Relaxed structures: Ge3Br2I4

One point defect at a time was put into Ge3Br2I4: Ge vacancy (next to 6 Br); I vacancy (site 1 of 2); I vacancy (site 2 of 2). The perfect cell has 36 atoms. Its lattice was held, and the atoms relaxed.

A neutral Ge vacancy (next to 6 Br) in Ge3Br2I4 (P-3m1), 36-atom cell, spin-polarized, relaxed in rev-vdW-DF2 (VASP):
{"group": "P-3m1", "cell": {"a": 8.34, "c": 20.169}, "sites": [["Br", "2d", "1/3", "2/3", 0.9218], ["Br", "6i", 0.1763, 0.3525, 0.0721], ["Ge", "2d", "1/3", "2/3", 0.6779], ["Ge", "3e", 0, 0.5, 0], ["Ge", "6i", 0.1664, 0.3328, 0.3228], ["I", "2c", 0, 0, 0.2335], ["I", "2d", "1/3", "2/3", 0.4129], ["I", "6i", 0.0001, 0.5, 0.2342], ["I", "6i", 0.1663, 0.3327, 0.5873]]}

A neutral I vacancy (site 1 of 2) in Ge3Br2I4 (P-3m1), 36-atom cell, spin-polarized, relaxed in rev-vdW-DF2 (VASP):
{"group": "P3m1", "cell": {"a": 8.34, "c": 20.169}, "sites": [["Br", "1a", 0, 0, 0.2423], ["Br", "1c", "2/3", "1/3", 0.0881], ["Br", "3d", 0.1762, 0.3524, 0.0889], ["Br", "3d", 0.5099, 0.0199, 0.244], ["Ge", "1a", 0, 0, 0.4955], ["Ge", "1b", "1/3", "2/3", 0.1624], ["Ge", "1c", "2/3", "1/3", 0.8359], ["Ge", "3d", 0.0003, 0.5001, 0.4947], ["Ge", "3d", 0.1517, 0.3034, 0.8387], ["Ge", "3d", 0.3412, 0.1706, 0.1675], ["I", "1b", "1/3", "2/3", 0.4043], ["I", "1b", "1/3", "2/3", 0.9167], ["I", "1c", "2/3", "1/3", 0.5828], ["I", "3d", 0.1663, 0.3325, 0.5847], ["I", "3d", 0.3313, 0.1656, 0.9308], ["I", "3d", 0.333, 0.1665, 0.406], ["I", "3d", 0.5015, 0.0029, 0.7517]]}

A neutral I vacancy (site 2 of 2) in Ge3Br2I4 (P-3m1), 36-atom cell, spin-polarized, relaxed in rev-vdW-DF2 (VASP):
{"group": "P3m1", "cell": {"a": 8.34, "c": 20.169}, "sites": [["Br", "1b", "1/3", "2/3", 0.0929], ["Br", "1c", "2/3", "1/3", 0.2464], ["Br", "3d", 0.156, 0.3121, 0.2467], ["Br", "3d", 0.3546, 0.1773, 0.0911], ["Ge", "1a", 0, 0, 0.1731], ["Ge", "1b", "1/3", "2/3", 0.8393], ["Ge", "1c", "2/3", "1/3", 0.4878], ["Ge", "3d", 0.1518, 0.3037, 0.4907], ["Ge", "3d", 0.3329, 0.1664, 0.84], ["Ge", "3d", 0.5043, 0.0087, 0.1677], ["I", "1a", 0, 0, 0.9302], ["I", "1b", "1/3", "2/3", 0.5698], ["I", "1c", "2/3", "1/3", 0.7511], ["I", "3d", 0.0004, 0.5002, 0.9287], ["I", "3d", 0.1669, 0.3338, 0.7502], ["I", "3d", 0.3323, 0.1662, 0.5827], ["I", "3d", 0.5008, 0.0016, 0.4039]]}
